Relaxed structures: InBr3

In InBr3, a fraction x of the In atoms was replaced by Al. Every composition used one cell of 16 atoms with 4 of these sites, and the atoms and the lattice relaxed.

InBr3 (C2/m), relaxed in HSE06+D3 (VASP):
{"group": "C2/m", "cell": {"a": 6.794, "b": 11.758, "c": 6.913, "beta": 108.51}, "sites": [["Br", "4i", 0.2224, 0, 0.2373], ["Br", "8j", 0.248, 0.1761, 0.7651], ["In", "4g", 0, 0.1666, 0]]}

InBr3 (C2/m), relaxed in rev-vdW-DF2 (VASP):
{"group": "C2/m", "cell": {"a": 6.77, "b": 11.715, "c": 6.697, "beta": 109.21}, "sites": [["Br", "4i", 0.2342, 0, 0.2499], ["Br", "8j", 0.2475, 0.1721, 0.7536], ["In", "4g", 0, 0.1666, 0]]}

AlIn3Br12 (C2), relaxed in rev-vdW-DF2 (VASP):
{"group": "C2", "cell": {"a": 12.812, "b": 11.569, "c": 6.665, "beta": 100.33}, "sites": [["Al", "2b", 0, 0.667, 0.5], ["Br", "4c", 0.1177, 0.8183, 0.3805], ["Br", "4c", 0.1179, 0.6681, 0.8478], ["Br", "4c", 0.1192, 0.5128, 0.3914], ["Br", "4c", 0.1237, 0.1737, 0.3732], ["Br", "4c", 0.1252, 0.3296, 0.8733], ["Br", "4c", 0.1265, 0.9975, 0.8922], ["In", "2a", 0, 0.1659, 0], ["In", "2a", 0, 0.8291, 0], ["In", "2b", 0, 0.3382, 0.5]]}

AlIn3Br12 (C2), relaxed in r2SCAN+D3(BJ) (VASP):
{"group": "C2", "cell": {"a": 12.854, "b": 11.533, "c": 6.647, "beta": 100.24}, "sites": [["Al", "2b", 0, 0.6669, 0.5], ["Br", "4c", 0.1161, 0.8172, 0.3784], ["Br", "4c", 0.1165, 0.6693, 0.8466], ["Br", "4c", 0.1176, 0.5125, 0.3929], ["Br", "4c", 0.1222, 0.1753, 0.3711], ["Br", "4c", 0.1235, 0.3283, 0.8711], ["Br", "4c", 0.1248, 0.9974, 0.8947], ["In", "2a", 0, 0.1659, 0], ["In", "2a", 0, 0.8289, 0], ["In", "2b", 0, 0.3384, 0.5]]}

AlInBr6 (C2), relaxed in HSE06+D3 (VASP):
{"group": "C2", "cell": {"a": 6.597, "b": 11.419, "c": 6.828, "beta": 108.2}, "sites": [["Al", "2a", 0, 0.8332, 0], ["Br", "4c", 0.2173, 0.9898, 0.2296], ["Br", "4c", 0.2339, 0.8277, 0.7736], ["Br", "4c", 0.2359, 0.6827, 0.2284], ["In", "2a", 0, 0.1664, 0]]}

AlInBr6 (C2), relaxed in rev-vdW-DF2 (VASP):
{"group": "C2", "cell": {"a": 6.582, "b": 11.399, "c": 6.604, "beta": 108.95}, "sites": [["Al", "2a", 0, 0.833, 0], ["Br", "4c", 0.2276, 0.9895, 0.2423], ["Br", "4c", 0.233, 0.8312, 0.7634], ["Br", "4c", 0.2366, 0.6797, 0.2404], ["In", "2a", 0, 0.1661, 0]]}

AlInBr6 (C2), relaxed in r2SCAN+D3(BJ) (VASP):
{"group": "C2", "cell": {"a": 6.562, "b": 11.361, "c": 6.622, "beta": 108.81}, "sites": [["Al", "2a", 0, 0.8331, 0], ["Br", "4c", 0.2243, 0.9899, 0.239], ["Br", "4c", 0.2332, 0.8298, 0.766], ["Br", "4c", 0.2371, 0.6806, 0.2372], ["In", "2a", 0, 0.1662, 0]]}

Al3InBr12 (C2), relaxed in rev-vdW-DF2 (VASP):
{"group": "C2", "cell": {"a": 12.665, "b": 11.219, "c": 6.45, "beta": 100.02}, "sites": [["Al", "2a", 0, 0.1727, 0], ["Al", "2b", 0, 0.3337, 0.5], ["Al", "2b", 0, 0.6607, 0.5], ["Br", "4c", 0.1143, 0.1797, 0.3611], ["Br", "4c", 0.1157, 0.3262, 0.8616], ["Br", "4c", 0.1164, 0.4969, 0.3933], ["Br", "4c", 0.1197, 0.6654, 0.8544], ["Br", "4c", 0.1211, 0.817, 0.3849], ["Br", "4c", 0.122, 0.014, 0.8938], ["In", "2a", 0, 0.8347, 0]]}

Al3InBr12 (C2), relaxed in r2SCAN+D3(BJ) (VASP):
{"group": "C2", "cell": {"a": 12.709, "b": 11.18, "c": 6.431, "beta": 99.96}, "sites": [["Al", "2a", 0, 0.1727, 0], ["Al", "2b", 0, 0.3337, 0.5], ["Al", "2b", 0, 0.6606, 0.5], ["Br", "4c", 0.1129, 0.1808, 0.3598], ["Br", "4c", 0.1142, 0.3252, 0.8602], ["Br", "4c", 0.1147, 0.4969, 0.3945], ["Br", "4c", 0.1184, "2/3", 0.853], ["Br", "4c", 0.1195, 0.816, 0.3827], ["Br", "4c", 0.1205, 0.0137, 0.8959], ["In", "2a", 0, 0.8346, 0]]}

AlBr3 (C2/m), relaxed in HSE06+D3 (VASP):
{"group": "C2/m", "cell": {"a": 6.351, "b": 10.996, "c": 6.757, "beta": 107.59}, "sites": [["Al", "4g", 0, 0.1666, 0], ["Br", "4i", 0.2131, 0, 0.2234], ["Br", "8j", 0.2499, 0.1787, 0.7781]]}

AlBr3 (C2/m), relaxed in rev-vdW-DF2 (VASP):
{"group": "C2/m", "cell": {"a": 6.349, "b": 10.992, "c": 6.531, "beta": 108.43}, "sites": [["Al", "4g", 0, 0.1666, 0], ["Br", "4i", 0.2225, 0, 0.2352], ["Br", "8j", 0.2482, 0.1761, 0.7673]]}

AlBr3 (C2/m), relaxed in r2SCAN+D3(BJ) (VASP):
{"group": "C2/m", "cell": {"a": 6.328, "b": 10.955, "c": 6.549, "beta": 108.27}, "sites": [["Al", "4g", 0, 0.1666, 0], ["Br", "4i", 0.2194, 0, 0.2321], ["Br", "8j", 0.2483, 0.1771, 0.7701]]}
